Relaxed structures: InGaAs2

In InGaAs2, one As atom in 14 (next to 1 Ga and 3 In) was replaced by C, P or S. All runs used one cell of 28 atoms, in which the atoms and the lattice relaxed.

C substituting for As (next to 1 Ga and 3 In) in InGaAs2 (R3m), 1 in 14, relaxed in PBEsol (VASP):
{"group": "R3", "cell": {"a": 10.829, "c": 20.129}, "sites": [["As", "3a", 0, 0, 0.4949], ["As", "9b", 0.0453, 0.2315, 0.1587], ["As", "9b", 0.054, 0.2444, 0.6706], ["As", "9b", 0.1397, 0.7181, 0.0058], ["As", "9b", 0.1436, 0.7117, 0.4995], ["C", "3a", 0, 0, 0.0057], ["Ga", "3a", 0, 0, 0.1046], ["Ga", "9b", 0.0444, 0.2362, 0.7916], ["Ga", "9b", 0.1411, 0.7146, 0.127], ["In", "3a", 0, 0, 0.6241], ["In", "9b", 0.0508, 0.2374, 0.2892], ["In", "9b", 0.1695, 0.7062, 0.6312]]}

P substituting for As (next to 1 Ga and 3 In) in InGaAs2 (R3m), 1 in 14, relaxed in PBEsol (VASP):
{"group": "R3", "cell": {"a": 10.966, "c": 20.4}, "sites": [["As", "3a", 0, 0, 0.4953], ["As", "9b", 0.0473, 0.2369, 0.1613], ["As", "9b", 0.0486, 0.2393, 0.6718], ["As", "9b", 0.1427, 0.7156, 0.0057], ["As", "9b", 0.1433, 0.7137, 0.496], ["Ga", "3a", 0, 0, 0.1217], ["Ga", "9b", 0.047, 0.2379, 0.7917], ["Ga", "9b", 0.1424, 0.7142, 0.1257], ["In", "3a", 0, 0, 0.624], ["In", "9b", 0.0488, 0.2379, 0.2904], ["In", "9b", 0.1473, 0.7128, 0.6252], ["P", "3a", 0, 0, 0.0055]]}

S substituting for As (next to 1 Ga and 3 In) in InGaAs2 (R3m), 1 in 14, relaxed in PBEsol (VASP):
{"group": "R3", "cell": {"a": 11.002, "c": 20.453}, "sites": [["As", "3a", 0, 0, 0.4953], ["As", "9b", 0.0475, 0.2397, 0.6721], ["As", "9b", 0.0483, 0.2383, 0.1605], ["As", "9b", 0.1447, 0.7138, 0.4951], ["As", "9b", 0.1454, 0.7186, 0.0063], ["Ga", "3a", 0, 0, 0.126], ["Ga", "9b", 0.0478, 0.2387, 0.7922], ["Ga", "9b", 0.1421, 0.7129, 0.1266], ["In", "3a", 0, 0, 0.624], ["In", "9b", 0.0515, 0.2381, 0.2897], ["In", "9b", 0.1417, 0.714, 0.6237], ["S", "3a", 0, 0, 0.0058]]}
